Relaxed structures: Nb2PdSi2

In Nb2PdSi2, one Nb atom in 12 was replaced by Ti or Hf. All runs used one cell of 30 atoms, in which the atoms and the lattice relaxed.

Nb2PdSi2 (P4/mbm), relaxed in HSE06:
{"group": "P4/mbm", "cell": {"a": 6.4, "c": 3.66}, "sites": [["Nb", "4g", 0.1729, 0.6729, 0], ["Pd", "2b", 0, 0, 0.5], ["Si", "4h", 0.1291, 0.3709, 0.5]]}

Ti substituting for Nb in Nb2PdSi2 (P4/mbm), 1 in 12, relaxed in r2SCAN:
{"group": "Amm2", "cell": {"a": 11.053, "b": 9.054, "c": 9.054}, "sites": [["Nb", "2a", 0, 0, 0.33], ["Nb", "4c", 0.3335, 0, 0.3273], ["Nb", "4c", 0.334, 0, 0.6721], ["Nb", "4d", 0, 0.1708, 0.9998], ["Nb", "8f", 0.3329, 0.1727, 0.9995], ["Pd", "4e", 0.5, 0.2494, 0.7497], ["Pd", "8f", 0.1652, 0.2489, 0.7499], ["Si", "2b", 0.5, 0, 0.1293], ["Si", "2b", 0.5, 0, 0.8714], ["Si", "4c", 0.1664, 0, 0.8695], ["Si", "4c", 0.1668, 0, 0.1291], ["Si", "4e", 0.5, 0.1292, 0.4994], ["Si", "8f", 0.1663, 0.1287, 0.5014], ["Ti", "2a", 0, 0, 0.6726]]}

Ti substituting for Nb in Nb2PdSi2 (P4/mbm), 1 in 12, relaxed in PBEsol:
{"group": "Amm2", "cell": {"a": 11.014, "b": 9.004, "c": 9.001}, "sites": [["Nb", "2a", 0, 0, 0.3302], ["Nb", "4c", 0.3334, 0, 0.3277], ["Nb", "4c", 0.3338, 0, 0.6718], ["Nb", "4d", 0, 0.1706, 0.9998], ["Nb", "8f", 0.3328, 0.1722, 0.9995], ["Pd", "4e", 0.5, 0.2495, 0.7497], ["Pd", "8f", 0.1655, 0.2492, 0.75], ["Si", "2b", 0.5, 0, 0.1298], ["Si", "2b", 0.5, 0, 0.8707], ["Si", "4c", 0.166, 0, 0.8687], ["Si", "4c", 0.1667, 0, 0.1295], ["Si", "4e", 0.5, 0.1298, 0.4995], ["Si", "8f", 0.1662, 0.1292, 0.5014], ["Ti", "2a", 0, 0, 0.672]]}

Ti substituting for Nb in Nb2PdSi2 (P4/mbm), 1 in 12, relaxed in HSE06:
{"group": "Amm2", "cell": {"a": 10.992, "b": 9.034, "c": 9.035}, "sites": [["Nb", "2a", 0, 0, 0.3303], ["Nb", "4c", 0.3335, 0, 0.327], ["Nb", "4c", 0.3341, 0, 0.6722], ["Nb", "4d", 0, 0.1703, 0.9998], ["Nb", "8f", 0.3329, 0.1729, 0.9994], ["Pd", "4e", 0.5, 0.2494, 0.7498], ["Pd", "8f", 0.165, 0.2489, 0.7498], ["Si", "2b", 0.5, 0, 0.1294], ["Si", "2b", 0.5, 0, 0.8714], ["Si", "4c", 0.1667, 0, 0.8692], ["Si", "4c", 0.1669, 0, 0.1292], ["Si", "4e", 0.5, 0.1293, 0.4994], ["Si", "8f", 0.1664, 0.1288, 0.5014], ["Ti", "2a", 0, 0, 0.6729]]}

Hf substituting for Nb in Nb2PdSi2 (P4/mbm), 1 in 12, relaxed in r2SCAN:
{"group": "Amm2", "cell": {"a": 11.114, "b": 9.045, "c": 9.098}, "sites": [["Hf", "2a", 0, 0, 0.6742], ["Nb", "2a", 0, 0, 0.3297], ["Nb", "4c", 0.333, 0, 0.6713], ["Nb", "4c", 0.3369, 0, 0.3263], ["Nb", "4d", 0, 0.1702, 0.0003], ["Nb", "8f", 0.3347, 0.1728, 0.0003], ["Pd", "4e", 0.5, 0.2475, 0.75], ["Pd", "8f", 0.1668, 0.2493, 0.7497], ["Si", "2b", 0.5, 0, 0.1281], ["Si", "2b", 0.5, 0, 0.8701], ["Si", "4c", 0.1676, 0, 0.1314], ["Si", "4c", 0.1711, 0, 0.8747], ["Si", "4e", 0.5, 0.1289, 0.5004], ["Si", "8f", 0.1692, 0.1297, 0.4973]]}

Hf substituting for Nb in Nb2PdSi2 (P4/mbm), 1 in 12, relaxed in PBEsol:
{"group": "Amm2", "cell": {"a": 11.076, "b": 8.995, "c": 9.044}, "sites": [["Hf", "2a", 0, 0, 0.6737], ["Nb", "2a", 0, 0, 0.3297], ["Nb", "4c", 0.3329, 0, 0.671], ["Nb", "4c", 0.3367, 0, 0.3268], ["Nb", "4d", 0, 0.1703, 0.0003], ["Nb", "8f", 0.3347, 0.1724, 0.0003], ["Pd", "4e", 0.5, 0.2479, 0.75], ["Pd", "8f", 0.1672, 0.2494, 0.7497], ["Si", "2b", 0.5, 0, 0.1285], ["Si", "2b", 0.5, 0, 0.8694], ["Si", "4c", 0.1676, 0, 0.1319], ["Si", "4c", 0.1708, 0, 0.874], ["Si", "4e", 0.5, 0.1295, 0.5005], ["Si", "8f", 0.1691, 0.1303, 0.4974]]}

Hf substituting for Nb in Nb2PdSi2 (P4/mbm), 1 in 12, relaxed in HSE06:
{"group": "Amm2", "cell": {"a": 11.065, "b": 9.023, "c": 9.08}, "sites": [["Hf", "2a", 0, 0, 0.6741], ["Nb", "2a", 0, 0, 0.3309], ["Nb", "4c", 0.3331, 0, 0.6712], ["Nb", "4c", 0.3373, 0, 0.3258], ["Nb", "4d", 0, 0.169, 0.0004], ["Nb", "8f", 0.3349, 0.1731, 0.0003], ["Pd", "4e", 0.5, 0.2472, 0.7501], ["Pd", "8f", 0.1666, 0.2494, 0.7496], ["Si", "2b", 0.5, 0, 0.1281], ["Si", "2b", 0.5, 0, 0.8699], ["Si", "4c", 0.1679, 0, 0.1319], ["Si", "4c", 0.172, 0, 0.8749], ["Si", "4e", 0.5, 0.129, 0.5004], ["Si", "8f", 0.1698, 0.13, 0.497]]}
